VWAsP (Pmn21)

The starting structure is a calculated one, made by putting other elements into a structure from the Materials Project or the Crystallography Open Database and relaxing it with the learned potential PET-OMat.

How was it computed?
r2SCAN: meta-GGA DFT (our DFT code), gave the structure
HSE06: hybrid DFT (our DFT code), at the r2SCAN geometry
PBEsol: plane-wave DFT (our DFT code), relaxed for itself
SevenNet-0: machine-learned potential, relaxed for itself

Computing times, on virtual CPUs of a shared Intel Xeon server
Method | k-points | One run
r2SCAN (our DFT code) | 11×6×6 | 3.6 min on 1 CPU
r2SCAN (VASP) | 11×6×6 | not given
PBEsol (our DFT code) | 11×6×6 | 2.1 min on 1 CPU
r2SCAN+D3(BJ)-ATM (our DFT code) | 11×6×6 | 2.2 min on 1 CPU
rMS-RPBEl (VASP) | 11×6×6 | not given
HSE06 (our DFT code) | 10×6×6 | 3.6 min on 6 CPUs
SevenNet-0 | n/a | under 1 s on 1 CPU
PBEsol+DMFT (w2dynamics) | 10×6×6 | not given
One run is the wall time to compute the 8-atom cell from scratch, at fixed geometry with those k-points, plus any analysis of its bands, orbitals and charges, which differs between methods. DMFT's k-points and times are for primitive cells, which can have fewer atoms, and one run covers its bands and all the iterations of its loop.

The formation energy's elemental references include orthorhombic P. HSE06 tends to make a metal's bands too wide and its moments too large, so a GGA is often nearer to measurement. The density of states is a broadened average over interpolated bands, and can be 20% or more from the value at the Fermi level itself.

Where are the atoms?
{"space_group": "Pmn21 (No. 31)", "abc_angstrom": [3.321, 5.76, 6.233], "angles": [90, 90, 90], "sites": [["P", "2a", 0, 0.0529, 0.3915], ["V", "2a", 0, 0.2313, 0.9988], ["As", "2a", 0, 0.563, 0.7433], ["W", "2a", 0, 0.7541, 0.1299]]}

What does the calculation predict?
Formation energy (eV/atom): r2SCAN gives −0.482, PBEsol gives −0.511, SevenNet-0 gives −0.487
Volume per atom (Å³): r2SCAN gives 14.90, PBEsol gives 14.53, SevenNet-0 gives 15.36
Bulk modulus (GPa): PBEsol gives 192, SevenNet-0 gives 151
Density of states at E_F (states/eV per atom): r2SCAN gives 0.57, HSE06 gives 0.42, PBEsol gives 0.61
Shear modulus (GPa): PBEsol gives 111, SevenNet-0 gives 44
Debye temperature from elasticity (K): PBEsol gives 457, SevenNet-0 gives 297
Highest phonon at Γ (cm⁻¹): PBEsol gives 448, SevenNet-0 gives 356

It has no band gap in r2SCAN, and the states at the Fermi level are mainly V d and W d. It has none in HSE06 either. Dynamical mean-field theory (PBEsol+DMFT in w2dynamics; U = 4.9 eV and J = 0.64 eV on V d; a static U of 2 eV on As p and 2 eV on P p) describes the paramagnet at 600 K. Such results depend on U and J, and some true Mott insulators stay metals. The paramagnet is a Fermi liquid. It has a mass enhancement of 1.2 and no large unscreened d moment.

What is known of its stability?
At 0 K, PBEsol finds no imaginary vibration at the zone centre.